Relaxed structures: Ba4PdCuZn2

In Ba4PdCuZn2, one Pd atom in 4 was replaced by In or Au. All runs used one cell of 32 atoms, in which the atoms and the lattice relaxed.

Ba4PdCuZn2 (P-6m2), relaxed in vdW-DF2 (VASP):
{"group": "P-6m2", "cell": {"a": 4.719, "c": 16.854}, "sites": [["Ba", "2g", 0, 0, 0.1293], ["Ba", "2i", "2/3", "1/3", 0.37], ["Cu", "1d", "1/3", "2/3", 0.5], ["Pd", "1c", "1/3", "2/3", 0], ["Zn", "1b", 0, 0, 0.5], ["Zn", "1e", "2/3", "1/3", 0]]}

Ba4PdCuZn2 (P-6m2), relaxed in r2SCAN+SOC (our DFT code):
{"group": "P-6m2", "cell": {"a": 4.542, "c": 17.103}, "sites": [["Ba", "2g", 0, 0, 0.1247], ["Ba", "2i", "2/3", "1/3", 0.376], ["Cu", "1d", "1/3", "2/3", 0.5], ["Pd", "1c", "1/3", "2/3", 0], ["Zn", "1b", 0, 0, 0.5], ["Zn", "1e", "2/3", "1/3", 0]]}

Ba4PdCuZn2 (P-6m2), relaxed in HSE06 (our DFT code):
{"group": "P-6m2", "cell": {"a": 4.606, "c": 17.104}, "sites": [["Ba", "2g", 0, 0, 0.1245], ["Ba", "2i", "2/3", "1/3", 0.3746], ["Cu", "1d", "1/3", "2/3", 0.5], ["Pd", "1c", "1/3", "2/3", 0], ["Zn", "1b", 0, 0, 0.5], ["Zn", "1e", "2/3", "1/3", 0]]}

Ba4PdCuZn2 (P-6m2), relaxed in rev-vdW-DF2 (CP2K):
{"group": "P-6m2", "cell": {"a": 4.548, "c": 16.698}, "sites": [["Ba", "2g", 0, 0, 0.1287], ["Ba", "2i", "2/3", "1/3", 0.3725], ["Cu", "1d", "1/3", "2/3", 0.5], ["Pd", "1c", "1/3", "2/3", 0], ["Zn", "1b", 0, 0, 0.5], ["Zn", "1e", "2/3", "1/3", 0]]}

In substituting for Pd in Ba4PdCuZn2 (P-6m2), 1 in 4, relaxed in r2SCAN (our DFT code):
{"group": "P-6m2", "cell": {"a": 9.164, "c": 17.158}, "sites": [["Ba", "2h", "1/3", "2/3", 0.1245], ["Ba", "2i", "2/3", "1/3", 0.3776], ["Ba", "6n", 0.167, 0.3341, 0.3775], ["Ba", "6n", 0.3437, 0.1718, 0.1265], ["Cu", "1b", 0, 0, 0.5], ["Cu", "3k", 0, 0.5, 0.5], ["In", "1a", 0, 0, 0], ["Pd", "3j", 0.5017, 0.0035, 0], ["Zn", "1d", "1/3", "2/3", 0.5], ["Zn", "1e", "2/3", "1/3", 0], ["Zn", "3j", 0.1728, 0.3457, 0], ["Zn", "3k", 0.3329, 0.1665, 0.5]]}

In substituting for Pd in Ba4PdCuZn2 (P-6m2), 1 in 4, relaxed in PBEsol (our DFT code):
{"group": "P-6m2", "cell": {"a": 9.025, "c": 16.543}, "sites": [["Ba", "2h", "1/3", "2/3", 0.1267], ["Ba", "2i", "2/3", "1/3", 0.3762], ["Ba", "6n", 0.167, 0.334, 0.3758], ["Ba", "6n", 0.3449, 0.1725, 0.1286], ["Cu", "1b", 0, 0, 0.5], ["Cu", "3k", 0.0002, 0.5001, 0.5], ["In", "1a", 0, 0, 0], ["Pd", "3j", 0.5017, 0.0035, 0], ["Zn", "1d", "1/3", "2/3", 0.5], ["Zn", "1e", "2/3", "1/3", 0], ["Zn", "3j", 0.1726, 0.3453, 0], ["Zn", "3k", 0.3329, 0.1664, 0.5]]}

In substituting for Pd in Ba4PdCuZn2 (P-6m2), 1 in 4, relaxed in vdW-DF2 (VASP):
{"group": "P-6m2", "cell": {"a": 9.539, "c": 16.813}, "sites": [["Ba", "2h", "1/3", "2/3", 0.1303], ["Ba", "2i", "2/3", "1/3", 0.3717], ["Ba", "6n", 0.1672, 0.3344, 0.3713], ["Ba", "6n", 0.3457, 0.1728, 0.131], ["Cu", "1b", 0, 0, 0.5], ["Cu", "3k", 0.0001, 0.5001, 0.5], ["In", "1a", 0, 0, 0], ["Pd", "3j", 0.5013, 0.0027, 0], ["Zn", "1d", "1/3", "2/3", 0.5], ["Zn", "1e", "2/3", "1/3", 0], ["Zn", "3j", 0.174, 0.3481, 0], ["Zn", "3k", 0.3329, 0.1664, 0.5]]}

In substituting for Pd in Ba4PdCuZn2 (P-6m2), 1 in 4, relaxed in r2SCAN+SOC (our DFT code):
{"group": "P-6m2", "cell": {"a": 9.165, "c": 17.146}, "sites": [["Ba", "2h", "1/3", "2/3", 0.1245], ["Ba", "2i", "2/3", "1/3", 0.3776], ["Ba", "6n", 0.167, 0.3341, 0.3775], ["Ba", "6n", 0.3437, 0.1718, 0.1265], ["Cu", "1b", 0, 0, 0.5], ["Cu", "3k", 0.0001, 0.5, 0.5], ["In", "1a", 0, 0, 0], ["Pd", "3j", 0.5016, 0.0033, 0], ["Zn", "1d", "1/3", "2/3", 0.5], ["Zn", "1e", "2/3", "1/3", 0], ["Zn", "3j", 0.1728, 0.3455, 0], ["Zn", "3k", 0.3329, 0.1664, 0.5]]}

In substituting for Pd in Ba4PdCuZn2 (P-6m2), 1 in 4, relaxed in HSE06 (our DFT code):
{"group": "P-6m2", "cell": {"a": 9.313, "c": 17.11}, "sites": [["Ba", "2h", "1/3", "2/3", 0.1236], ["Ba", "2i", "2/3", "1/3", 0.3764], ["Ba", "6n", 0.167, 0.3341, 0.3762], ["Ba", "6n", 0.344, 0.172, 0.1254], ["Cu", "1b", 0, 0, 0.5], ["Cu", "3k", 0.0003, 0.5001, 0.5], ["In", "1a", 0, 0, 0], ["Pd", "3j", 0.5013, 0.0026, 0], ["Zn", "1d", "1/3", "2/3", 0.5], ["Zn", "1e", "2/3", "1/3", 0], ["Zn", "3j", 0.1725, 0.3451, 0], ["Zn", "3k", 0.3324, 0.1662, 0.5]]}

In substituting for Pd in Ba4PdCuZn2 (P-6m2), 1 in 4, relaxed in rev-vdW-DF2 (CP2K):
{"group": "P-6m2", "cell": {"a": 9.18, "c": 16.705}, "sites": [["Ba", "2h", "1/3", "2/3", 0.1293], ["Ba", "2i", "2/3", "1/3", 0.3741], ["Ba", "6n", 0.167, 0.334, 0.3737], ["Ba", "6n", 0.3438, 0.1719, 0.1309], ["Cu", "1b", 0, 0, 0.5], ["Cu", "3k", 0.0001, 0.5001, 0.5], ["In", "1a", 0, 0, 0], ["Pd", "3j", 0.5019, 0.0039, 0], ["Zn", "1d", "1/3", "2/3", 0.5], ["Zn", "1e", "2/3", "1/3", 0], ["Zn", "3j", 0.1738, 0.3477, 0], ["Zn", "3k", 0.3328, 0.1664, 0.5]]}

Au substituting for Pd in Ba4PdCuZn2 (P-6m2), 1 in 4, relaxed in r2SCAN (our DFT code):
{"group": "P-6m2", "cell": {"a": 9.103, "c": 17.131}, "sites": [["Au", "1a", 0, 0, 0], ["Ba", "2h", "1/3", "2/3", 0.1264], ["Ba", "2i", "2/3", "1/3", 0.3766], ["Ba", "6n", 0.1667, 0.3334, 0.3763], ["Ba", "6n", 0.3364, 0.1682, 0.1254], ["Cu", "1b", 0, 0, 0.5], ["Cu", "3k", 0.0002, 0.5001, 0.5], ["Pd", "3j", 0.5004, 0.0008, 0], ["Zn", "1d", "1/3", "2/3", 0.5], ["Zn", "1e", "2/3", "1/3", 0], ["Zn", "3j", 0.1704, 0.3409, 0], ["Zn", "3k", 0.3331, 0.1666, 0.5]]}

Au substituting for Pd in Ba4PdCuZn2 (P-6m2), 1 in 4, relaxed in PBEsol (our DFT code):
{"group": "P-6m2", "cell": {"a": 8.963, "c": 16.539}, "sites": [["Au", "1a", 0, 0, 0], ["Ba", "2h", "1/3", "2/3", 0.1281], ["Ba", "2i", "2/3", "1/3", 0.3752], ["Ba", "6n", 0.1667, 0.3334, 0.3748], ["Ba", "6n", 0.3368, 0.1684, 0.1275], ["Cu", "1b", 0, 0, 0.5], ["Cu", "3k", 0.0002, 0.5001, 0.5], ["Pd", "3j", 0.5005, 0.0011, 0], ["Zn", "1d", "1/3", "2/3", 0.5], ["Zn", "1e", "2/3", "1/3", 0], ["Zn", "3j", 0.1699, 0.3398, 0], ["Zn", "3k", 0.3331, 0.1666, 0.5]]}

Au substituting for Pd in Ba4PdCuZn2 (P-6m2), 1 in 4, relaxed in vdW-DF2 (VASP):
{"group": "P-6m2", "cell": {"a": 9.467, "c": 16.848}, "sites": [["Au", "1a", 0, 0, 0], ["Ba", "2h", "1/3", "2/3", 0.132], ["Ba", "2i", "2/3", "1/3", 0.3705], ["Ba", "6n", 0.1667, 0.3333, 0.3703], ["Ba", "6n", 0.3366, 0.1683, 0.1299], ["Cu", "1b", 0, 0, 0.5], ["Cu", "3k", 0.0002, 0.5001, 0.5], ["Pd", "3j", 0.5007, 0.0014, 0], ["Zn", "1d", "1/3", "2/3", 0.5], ["Zn", "1e", "2/3", "1/3", 0], ["Zn", "3j", 0.1725, 0.345, 0], ["Zn", "3k", 0.3332, 0.1666, 0.5]]}

Au substituting for Pd in Ba4PdCuZn2 (P-6m2), 1 in 4, relaxed in r2SCAN+SOC (our DFT code):
{"group": "P-6m2", "cell": {"a": 9.103, "c": 17.112}, "sites": [["Au", "1a", 0, 0, 0], ["Ba", "2h", "1/3", "2/3", 0.126], ["Ba", "2i", "2/3", "1/3", 0.3765], ["Ba", "6n", 0.1667, 0.3334, 0.3762], ["Ba", "6n", 0.3359, 0.1679, 0.1251], ["Cu", "1b", 0, 0, 0.5], ["Cu", "3k", 0.0002, 0.5001, 0.5], ["Pd", "3j", 0.5003, 0.0007, 0], ["Zn", "1d", "1/3", "2/3", 0.5], ["Zn", "1e", "2/3", "1/3", 0], ["Zn", "3j", 0.1697, 0.3394, 0], ["Zn", "3k", 0.3332, 0.1666, 0.5]]}

Au substituting for Pd in Ba4PdCuZn2 (P-6m2), 1 in 4, relaxed in HSE06 (our DFT code):
{"group": "P-6m2", "cell": {"a": 9.23, "c": 17.119}, "sites": [["Au", "1a", 0, 0, 0], ["Ba", "2h", "1/3", "2/3", 0.1265], ["Ba", "2i", "2/3", "1/3", 0.3754], ["Ba", "6n", 0.1667, 0.3334, 0.375], ["Ba", "6n", 0.3364, 0.1682, 0.1254], ["Cu", "1b", 0, 0, 0.5], ["Cu", "3k", 0.0002, 0.5001, 0.5], ["Pd", "3j", 0.5003, 0.0007, 0], ["Zn", "1d", "1/3", "2/3", 0.5], ["Zn", "1e", "2/3", "1/3", 0], ["Zn", "3j", 0.1705, 0.341, 0], ["Zn", "3k", 0.3331, 0.1665, 0.5]]}

Au substituting for Pd in Ba4PdCuZn2 (P-6m2), 1 in 4, relaxed in rev-vdW-DF2 (CP2K):
{"group": "P-6m2", "cell": {"a": 9.121, "c": 16.698}, "sites": [["Au", "1a", 0, 0, 0], ["Ba", "2h", "1/3", "2/3", 0.1306], ["Ba", "2i", "2/3", "1/3", 0.3731], ["Ba", "6n", 0.1667, 0.3333, 0.3727], ["Ba", "6n", 0.3356, 0.1678, 0.1291], ["Cu", "1b", 0, 0, 0.5], ["Cu", "3k", 0.0002, 0.5001, 0.5], ["Pd", "3j", 0.5006, 0.0013, 0], ["Zn", "1d", "1/3", "2/3", 0.5], ["Zn", "1e", "2/3", "1/3", 0], ["Zn", "3j", 0.171, 0.342, 0], ["Zn", "3k", 0.3332, 0.1666, 0.5]]}
